Crystal record: LaW2MnO8 (P-1)

The starting structure is that of LaCuW2O8 (P-1), with Cu replaced by Mn.

VASP relaxed the atoms and the lattice in PBE+U, with PBE PAW potentials (O, Mn_pv, La, W_sv), a 520 eV cutoff, Gaussian smearing of 0.05 eV, U = 3.9 eV on Mn d, U = 6.2 eV on W d and 4×4×4 k-points along the computed cell's own vectors. r2SCAN was run once at that geometry, with no U, from the same starting spins. The spins are collinear and spin–orbit coupling is left out, so no moment has an orbital part. An atom's moment is the part within a sphere round it, so the atoms' moments needn't add up to the cell's. In a test, such moments on V to Ni lay typically 0.2 to 0.4 μB from measured ordered moments. In a test, a search of spin orders like the one below ended with antiparallel spins for three in four known antiferromagnets, and with parallel ones for seven in eight ferromagnets.

Computing times, on virtual CPUs of a shared Intel Xeon server
Method | k-points | Work | Runs | Total CPU time
PBE+U (VASP) | 4×4×4 | 1 cell of 24 atoms, relaxed | 8 | 15 h
r2SCAN (VASP) | 4×4×4 | 1 cell of 24 atoms, fixed geometry | 1 | 3.9 h
A total includes any relaxation, mostly from another method's geometry, and further runs for band edges, spin states, other properties or references, whose cells and meshes can differ.

The PBE+U formation energy is against the pure elements, each relaxed by the same method but with no U on Mn or W. It includes the fitted corrections of Wang et al. (2021) that the Materials Project uses: −0.687 eV for each O, −1.668 eV for each Mn and −4.438 eV for each W. In a test on known compounds, such values lay typically 0.05 eV per atom from measured enthalpies, and over 0.18 in one case of ten. It doesn't show whether the crystal is stable against other compounds.

Net spin moment of the 24-atom cell: PBE+U gives 8.00 μB, r2SCAN gives 8.00 μB
Formation energy: PBE+U gives −2.556 eV/atom
Volume: PBE+U gives 14.31 Å³ per atom

In PBE+U the state given has antiparallel spins that don't cancel, and a gap at the computed k-points. Its spins started with sizes of 5 μB on Mn and 0.6 μB on some of the W. The crystal was first relaxed from a start with parallel spins, and two other patterns of signs were then tried at that geometry. The lower lay 10 meV per atom of Mn or W below the first state, so it was relaxed in its turn and is the one given. The first had parallel spins, with a net moment of 12.00 μB for this cell. So small a difference leaves the true order open. The relaxation kept the symmetry of the atoms and their starting spins. Any distortions of under 0.02 Å were then averaged out.

The crystal is triclinic, P-1 (No. 2), with a = 7.317 Å, b = 7.634 Å, c = 7.769 Å, α = 114.2°, β = 116.8°, γ = 90.4°. These and the sites are of the conventional cell, and the computed one has 24 atoms.

Element | Site | Position | Spin moment in PBE+U (μB) | Spin moment in r2SCAN (μB)
O | 2i | 0.4332, 0.5459, 0.2391 | 0.01 | 0.01
O | 2i | 0.0267, 0.2895, 0.0800 | 0.02 | 0.02
O | 2i | 0.1938, 0.3577, 0.8031 | 0.03 | 0.03
O | 2i | 0.1790, 0.6371, 0.5588 | 0.00 | 0.00
O | 2i | 0.3905, 0.1770, 0.2599 | 0.00 | 0.01
O | 2i | 0.4832, 0.8331, 0.0073 | 0.01 | 0.02
O | 2i | 0.8696, 0.0173, 0.2153 | 0.00 | 0.00
O | 2i | 0.7002, 0.0171, 0.4779 | 0.00 | 0.00
Mn | 2i | 0.2734, 0.6621, 0.0265 | 4.57 | 4.43
La | 2i | 0.2033, 0.2892, 0.4804 | 0.00 | −0.01
W | 2i | 0.2491, 0.2766, 0.0249 | −0.80 | −0.61
W | 2i | 0.6540, 0.1115, 0.2878 | −0.02 | −0.09